Relaxed structures: BaTiO3

In BaTiO3, a fraction x of the Ba atoms was replaced by Sr. Every composition used one cell of 10 atoms with 2 of these sites, and the atoms and the lattice relaxed.

BaTiO3 (Amm2), relaxed in r2SCAN (GPAW):
{"group": "Amm2", "cell": {"a": 3.976, "b": 5.73, "c": 5.761}, "sites": [["Ba", "2a", 0, 0, 0.0092], ["O", "2a", 0, 0, 0.4918], ["O", "4e", 0.5, 0.2429, 0.7384], ["Ti", "2b", 0.5, 0, 0.5249]]}

BaTiO3 (Amm2), relaxed in MS1 (VASP):
{"group": "Amm2", "cell": {"a": 4.008, "b": 5.679, "c": 5.681}, "sites": [["Ba", "2a", 0, 0, 0.0032], ["O", "2a", 0, 0, 0.498], ["O", "4e", 0.5, 0.2485, 0.7467], ["Ti", "2b", 0.5, 0, 0.5082]]}

BaSrTi2O6 (Imm2), relaxed in PBEsol (VASP):
{"group": "Imm2", "cell": {"a": 5.581, "b": 7.854, "c": 5.593}, "sites": [["Ba", "2b", 0, 0.5, 0.9945], ["O", "2a", 0, 0, 0.5087], ["O", "2b", 0, 0.5, 0.5049], ["O", "8e", 0.2488, 0.2504, 0.2568], ["Sr", "2a", 0, 0, 0.9881], ["Ti", "4d", 0, 0.25, 0.4856]]}

BaSrTi2O6 (Imm2), relaxed in r2SCAN (GPAW):
{"group": "Imm2", "cell": {"a": 5.63, "b": 7.898, "c": 5.65}, "sites": [["Ba", "2b", 0, 0.5, 0.9937], ["O", "2a", 0, 0, 0.5102], ["O", "2b", 0, 0.5, 0.5054], ["O", "8e", 0.2472, 0.2505, 0.2587], ["Sr", "2a", 0, 0, 0.9861], ["Ti", "4d", 0, 0.25, 0.4821]]}
